Relaxed structures: ScInAl2N4

In ScInAl2N4, one N atom in 16 (next to 3 Al and 3 In) was replaced by C or S. All runs used one cell of 32 atoms, in which the atoms and the lattice relaxed.

C substituting for N (next to 3 Al and 3 In) in ScInAl2N4 (R3m), 1 in 16, spin-polarized, relaxed in PBE (VASP):
{"group": "R3m", "cell": {"a": 6.174, "c": 30.432}, "sites": [["Al", "3a", 0, 0, 0.2461], ["Al", "3a", 0, 0, 0.502], ["Al", "9b", 0.1672, 0.3344, 0.8352], ["Al", "9b", 0.1682, 0.3365, 0.5787], ["C", "3a", 0, 0, 0.6177], ["In", "3a", 0, 0, 0.9982], ["In", "9b", 0.1677, 0.3354, 0.3315], ["N", "3a", 0, 0, 0.1314], ["N", "3a", 0, 0, 0.3772], ["N", "3a", 0, 0, 0.8738], ["N", "9b", 0.0004, 0.5002, 0.1317], ["N", "9b", 0.0006, 0.5003, 0.6154], ["N", "9b", 0.002, 0.501, 0.8735], ["N", "9b", 0.1678, 0.3355, 0.7128], ["Sc", "3a", 0, 0, 0.7545], ["Sc", "9b", 0.0007, 0.5004, 0.7543]]}

S substituting for N (next to 3 Al and 3 In) in ScInAl2N4 (R3m), 1 in 16, relaxed in PBE (VASP):
{"group": "R3m", "cell": {"a": 6.231, "c": 30.857}, "sites": [["Al", "3a", 0, 0, 0.2532], ["Al", "3a", 0, 0, 0.9977], ["Al", "9b", 0.0085, 0.5043, 0.9996], ["Al", "9b", 0.0289, 0.5144, 0.2575], ["In", "3a", 0, 0, 0.5031], ["In", "9b", 0.173, 0.346, 0.8311], ["N", "3a", 0, 0, 0.1197], ["N", "3a", 0, 0, 0.3683], ["N", "3a", 0, 0, 0.6265], ["N", "9b", 0.0009, 0.5005, 0.3676], ["N", "9b", 0.0015, 0.5007, 0.1214], ["N", "9b", 0.1674, 0.3348, 0.2185], ["N", "9b", 0.1681, 0.3362, 0.9602], ["S", "3a", 0, 0, 0.8845], ["Sc", "3a", 0, 0, 0.7449], ["Sc", "9b", 0.1675, 0.3351, 0.0782]]}
